Relaxed structures: GaAl3B2N6

In GaAl3B2N6, every B atom was replaced by P, As or In. Each began in the structure of GaAl3B2N6, and the atoms and the lattice relaxed within its symmetry.

GaAl3B2N6 (P3m1), unstable to distortion according to a learned potential, relaxed in PBE (VASP):
{"group": "P3m1", "cell": {"a": 2.979, "c": 14.542}, "sites": [["Al", "1b", "1/3", "2/3", 0.013], ["Al", "1b", "1/3", "2/3", 0.3306], ["Al", "1c", "2/3", "1/3", 0.8361], ["B", "1c", "2/3", "1/3", 0.1804], ["B", "1c", "2/3", "1/3", 0.4978], ["Ga", "1b", "1/3", "2/3", 0.6555], ["N", "1b", "1/3", "2/3", 0.1438], ["N", "1b", "1/3", "2/3", 0.4614], ["N", "1b", "1/3", "2/3", 0.789], ["N", "1c", "2/3", "1/3", 0.2847], ["N", "1c", "2/3", "1/3", 0.6024], ["N", "1c", "2/3", "1/3", 0.9653]]}

GaAl3P2N6 (P3m1), held on the lattice of GaAl3B2N6, relaxed in PBE (VASP):
{"group": "P3m1", "cell": {"a": 2.979, "c": 14.542}, "sites": [["Al", "1b", "1/3", "2/3", 0.0012], ["Al", "1b", "1/3", "2/3", 0.346], ["Al", "1c", "2/3", "1/3", 0.8336], ["Ga", "1b", "1/3", "2/3", 0.6624], ["N", "1b", "1/3", "2/3", 0.1312], ["N", "1b", "1/3", "2/3", 0.4848], ["N", "1b", "1/3", "2/3", 0.7942], ["N", "1c", "2/3", "1/3", 0.2788], ["N", "1c", "2/3", "1/3", 0.6139], ["N", "1c", "2/3", "1/3", 0.961], ["P", "1c", "2/3", "1/3", 0.1679], ["P", "1c", "2/3", "1/3", 0.485]]}
